Relaxed structures: InGaO3

In InGaO3, a fraction x of the Ga atoms was replaced by Al. Every composition used one cell of 10 atoms with 2 of these sites, and the atoms and the lattice relaxed.

In2AlGaO6 (Cm), relaxed in PBEsol:
{"group": "Cm", "cell": {"a": 12.136, "b": 3.125, "c": 6.392, "beta": 106.26}, "sites": [["Al", "2a", 0.1517, 0.5, 0.3158], ["Ga", "2a", 0.4012, 0.5, 0.1942], ["In", "2a", 0.1334, 0, 0.8285], ["In", "2a", 0.3488, 0, 0.6622], ["O", "2a", 0.0196, 0.5, 0.7641], ["O", "2a", 0.1595, 0, 0.1536], ["O", "2a", 0.1664, 0, 0.5275], ["O", "2a", 0.3085, 0.5, 0.8981], ["O", "2a", 0.323, 0.5, 0.4131], ["O", "2a", 0.4879, 0, 0.2428]]}
